Crystal record: Y3Sc2 (R-3m)

The starting structure is a calculated one from the Alexandria database (agm003193816).

r2SCAN: meta-GGA DFT (our DFT code), gave the structure
HSE06: hybrid DFT (our DFT code), at the r2SCAN geometry
PBEsol: plane-wave DFT (our DFT code), relaxed for itself
PET-OMat-S: machine-learned potential, relaxed for itself

Computing times, on virtual CPUs of a shared AMD EPYC server
Method | k-points | One run
r2SCAN (our DFT code) | 11×11×11 | 84 s on 1 CPU
r2SCAN (VASP) | 11×11×11 | not given
PBEsol (our DFT code) | 11×11×11 | 46 s on 1 CPU
rMS-RPBEl (VASP) | 11×11×11 | not given
r2SCAN+SOC (our DFT code) | 11×11×11 | 5.8 min on 2 CPUs
HSE06 (our DFT code) | 10×10×10 | 1.9 min on 16 CPUs
HSEsol (our DFT code) | 10×10×10 | 58 s on 16 CPUs
PET-OMat-S | n/a | under 1 s on 1 CPU
One run is the wall time to compute the 5-atom cell from scratch, at fixed geometry with those k-points, plus any analysis of its bands, orbitals and charges, which differs between methods.

HSE06 tends to make a metal's bands too wide and its moments too large, so a GGA is often nearer to measurement. The density of states is a broadened average over interpolated bands, and can be 20% or more from the value at the Fermi level itself.

Property | r2SCAN | HSE06 | PBEsol | PET-OMat-S
Formation energy (eV/atom) | 0.087 | n/a | 0.061 | 0.069
Volume per atom (Å³) | 29.75 | n/a | 27.78 | 29.15
Bulk modulus (GPa) | n/a | n/a | 45 | 39
Density of states at E_F (states/eV per atom) | 1.61 | 1.26 | 1.50 | n/a
Shear modulus (GPa) | n/a | n/a | 26 | 18
Debye temperature from elasticity (K) | n/a | n/a | 268 | 230
Highest phonon at Γ (cm⁻¹) | n/a | n/a | 172 | 163

It has no band gap in r2SCAN, and the states at the Fermi level are mainly Y d and Sc d. It has none in HSE06 or HSEsol either.

At 0 K, PBEsol finds no imaginary vibration at the zone centre. In r2SCAN it is unstable against its elements.

The crystal is trigonal, R-3m (No. 166, hexagonal axes), with a = 3.495 Å, c = 42.173 Å. Its sites are Sc 6c (0, 0, 0.3988); Y 3a (0, 0, 0), 6c (0, 0, 0.2030).